Relaxed structures from a DFT study of Sb on Pb's site in Pb2ZrTiO6 (R3m)

They can include metastable forms and reference structures, such as a clean host or a free molecule. Learned potentials proposed many of the starting structures, and made any amorphous part.

A periodic cell (O36Pb11SbTi6Zr6, charge +3), relaxed in HSE06:
60
Lattice="5.7339 -6.621 -4.7477 -2.867 8.2762 -4.7477 5.7339 6.621 4.7477" pbc="T T T"
Sb 2.66 2.053 -9.039
O 4.177 2.268 -7.69
O 1.643 2.812 -7.576
Ti 2.906 1.698 -6.081
O 7.154 5.535 -5.471
O 4.266 0.733 -5.351
O 1.445 5.751 -5.303
O 5.819 -1.735 -5.232
O 3.028 3.271 -5.206
O 4.398 5.952 -5.228
Pb 3.017 -1.594 -4.836
Pb 5.726 3.331 -4.795
Pb 2.809 8.084 -4.833
Zr 8.557 4.972 -3.988
Zr 5.887 -0.01 -3.845
Zr 2.792 4.887 -3.822
O 8.367 6.961 -3.324
O 4.28 -0.873 -2.895
O 5.545 1.769 -2.891
O 7.12 4.089 -2.854
O 4.428 4.226 -2.852
O 2.766 6.689 -2.871
O 4.284 8.954 -2.881
O 1.472 9.094 -2.834
O 7.346 -0.694 -2.669
O 1.409 3.944 -2.721
Pb 5.592 6.516 -2.558
Pb 5.575 -3.157 -2.462
Pb 3.084 1.511 -2.518
Pb 8.771 1.627 -2.54
Pb 0.115 6.684 -2.434
Ti 8.607 -1.879 -1.666
Ti -0.16 3.394 -1.573
Ti 2.812 -1.654 -1.486
Ti 5.763 3.308 -1.527
Ti 2.911 8.286 -1.501
O 3.032 -0.037 -0.555
O 7.021 2.349 -0.554
O 4.106 2.596 -0.59
O 9.804 2.783 -0.625
O 5.713 4.916 -0.565
O 4.246 7.321 -0.619
O 1.428 7.485 -0.556
O 7.178 7.497 -0.585
O 4.317 12.399 -0.604
O 3.045 9.844 -0.47
O 9.508 0.156 -0.414
O 0.83 1.786 -0.448
Pb 3.101 4.994 -0.222
Pb 5.612 9.913 -0.106
Zr 2.918 1.591 0.827
Zr 8.462 1.773 0.821
Zr 5.795 6.624 0.848
O 2.658 3.373 1.845
O 4.3 5.567 1.774
O 5.43 8.403 1.759
O 8.597 3.447 1.86
O 7.251 5.778 1.942
O 4.41 10.889 1.896
Pb 5.764 3.479 2.197

A periodic cell (O36Pb11SbTi6Zr6, charge +3), relaxed in DD-RSH-CAM:
60
Lattice="5.7339 -6.621 -4.7477 -2.867 8.2762 -4.7477 5.7339 6.621 4.7477" pbc="T T T"
Sb 2.652 2.063 -9.031
O 4.158 2.29 -7.693
O 1.633 2.81 -7.585
Ti 2.906 1.711 -6.077
O 7.159 5.545 -5.472
O 5.767 -1.721 -5.259
O 4.267 0.771 -5.346
O 1.452 5.771 -5.307
O 4.412 5.952 -5.26
O 3.005 3.286 -5.213
Pb 3.04 -1.608 -4.819
Pb 5.723 3.335 -4.756
Pb 2.807 8.068 -4.809
Zr 8.554 4.988 -3.999
Zr 5.901 -0.007 -3.844
Zr 2.773 4.868 -3.807
O 8.375 6.974 -3.339
O 4.296 -0.87 -2.892
O 5.572 1.766 -2.881
O 7.11 4.101 -2.865
O 4.416 4.213 -2.857
O 2.774 6.687 -2.878
O 4.263 8.971 -2.881
O 1.455 9.057 -2.845
O 7.365 -0.729 -2.716
O 1.385 3.954 -2.717
Pb 3.101 1.477 -2.497
Pb 8.778 1.654 -2.517
Pb 5.59 6.5 -2.541
Pb 5.584 -3.161 -2.422
Pb 0.126 6.695 -2.41
Ti 8.615 -1.886 -1.674
Ti -0.175 3.395 -1.583
Ti 2.811 -1.658 -1.492
Ti 5.757 3.308 -1.525
Ti 2.921 8.28 -1.508
O 3.026 -0.041 -0.572
O 7.027 2.383 -0.554
O 4.122 2.578 -0.594
O 9.793 2.781 -0.636
O 5.699 4.929 -0.584
O 4.248 7.334 -0.619
O 1.433 7.477 -0.57
O 7.187 7.505 -0.589
O 4.317 12.392 -0.622
O 0.805 1.78 -0.457
O 3.028 9.848 -0.489
O 9.51 0.16 -0.407
Pb 3.115 4.995 -0.181
Pb 5.595 9.889 -0.084
Zr 2.92 1.581 0.828
Zr 8.455 1.776 0.824
Zr 5.812 6.622 0.856
O 2.708 3.36 1.845
O 4.314 5.571 1.771
O 5.431 8.394 1.758
O 8.599 3.453 1.852
O 7.272 5.79 1.94
O 4.389 10.851 1.884
Pb 5.767 3.475 2.22

A periodic cell (O36Pb11SbTi6Zr6, charge +3), relaxed in r2SCAN:
60
Lattice="5.7339 -6.621 -4.7477 -2.867 8.2762 -4.7477 5.7339 6.621 4.7477" pbc="T T T"
Sb 2.681 2.007 -9.057
O 4.214 2.213 -7.707
O 1.669 2.812 -7.599
Ti 2.909 1.675 -6.107
O 4.261 0.675 -5.358
O 7.128 5.509 -5.441
O 1.424 5.728 -5.299
O 5.874 -1.769 -5.182
O 3.079 3.27 -5.221
O 4.38 5.998 -5.165
Pb 2.996 -1.618 -4.86
Pb 5.744 3.316 -4.843
Zr 8.572 4.974 -3.98
Zr 5.872 -0.014 -3.854
Zr 2.811 4.911 -3.849
O 8.32 6.945 -3.246
O 4.283 -0.912 -2.88
O 5.5 1.775 -2.897
O 2.702 6.7 -2.856
O 4.314 8.911 -2.867
O 7.154 4.044 -2.828
O -1.284 4.337 -2.825
O 4.44 4.265 -2.832
O 1.496 9.165 -2.788
O 1.462 3.909 -2.693
O 7.332 -0.619 -2.6
Pb 8.711 1.659 -2.586
Pb 5.605 6.55 -2.583
Pb 5.596 -3.17 -2.505
Pb 3.022 1.553 -2.536
Pb 0.105 6.653 -2.476
Ti 8.619 -1.819 -1.638
Ti 5.757 3.32 -1.56
Ti -0.133 3.364 -1.589
Ti 2.821 -1.63 -1.504
Ti 2.903 8.281 -1.527
O 7.003 2.276 -0.573
O 4.072 2.636 -0.598
O 9.8 2.757 -0.62
O 4.237 7.283 -0.611
O 7.159 7.515 -0.581
O 4.296 12.438 -0.578
O 3.077 -0.026 -0.542
O 0.842 1.782 -0.456
O 5.764 4.907 -0.531
O 1.416 7.532 -0.528
O 9.514 0.068 -0.438
O 3.094 9.848 -0.442
Pb 3.072 4.984 -0.267
Pb 5.684 -0.162 -0.156
Pb 5.625 9.925 -0.149
Zr 2.932 1.622 0.837
Zr 8.469 1.755 0.801
Zr 5.77 6.63 0.853
O 4.281 5.56 1.796
O 5.428 8.427 1.76
O 2.606 3.386 1.867
O 8.548 3.425 1.861
O 7.252 5.814 1.954
Pb 5.756 3.483 2.182
